Crystal record: Nb6CuAg3 (Amm2)

This crystal was built from Nb3Cu2 (I4/mmm) by replacing 75% of the Cu by Ag in an ordered pattern.

Method
Structure relaxed by r2SCAN in a DFT program. Relaxed separately: the hybrid HSE06, PBEsol and the machine-learned potential PET-OMat-S.

Computing times, on virtual CPUs of a shared Intel Xeon server
Method | k-points | One run
r2SCAN | 7×7×7 | 4.4 min on 1 CPU
PBEsol | 7×7×7 | 3 min on 1 CPU
r2SCAN+D3(BJ)-ATM | 7×7×7 | 3.4 min on 1 CPU
HSE06 | 7×7×7 | 4.9 min on 16 CPUs
PET-OMat-S | n/a | under 1 s on 1 CPU
One run is the wall time to compute the 10-atom cell from scratch, at fixed geometry with those k-points, plus any analysis of its bands, orbitals and charges, which differs between methods.

HSE06 tends to make a metal's bands too wide and its moments too large, so a GGA is often nearer to measurement. The density of states is a broadened average over interpolated bands, and can be 20% or more from the value at the Fermi level itself.

Structure
The crystal is orthorhombic (Amm2). Its primitive cell in extended XYZ format, in Å:
10
Lattice="3.3574 3.3574 0 3.3576 -3.3576 0 -1.6787 -1.6787 -7.6285" pbc="T T T"
Ag 1.679 1.679 -4.489
Ag 1.679 -1.679 -4.485
Ag 3.358 0 -3.108
Cu 0 0 -3.039
Nb 0 0 -0.032
Nb 3.358 0 -0.009
Nb 1.679 1.679 -1.532
Nb 1.679 -1.679 -1.531
Nb 3.358 0 -6.156
Nb 0 0 -6.132

Properties
Property | r2SCAN | HSE06 | PBEsol | PET-OMat-S
Formation energy (eV/atom) | 0.106 | 0.109 | 0.087 | 0.115
Volume per atom (Å³) | 17.20 | 17.18 | 16.75 | 17.59
Bulk modulus (GPa) | n/a | n/a | 167 | 143
Density of states within 0.4 eV of E_F (states/eV per atom) | 0.60 | 0.48 | 0.63 | n/a
Shear modulus (GPa) | n/a | n/a | 65 | 49
Debye temperature from elasticity (K) | n/a | n/a | 344 | 303

It has no band gap in r2SCAN, and the states at the Fermi level are mainly Nb d. It has none in HSE06 either.

Stability
At 0 K, r2SCAN finds no imaginary vibration at the zone centre. In r2SCAN it is unstable against its elements.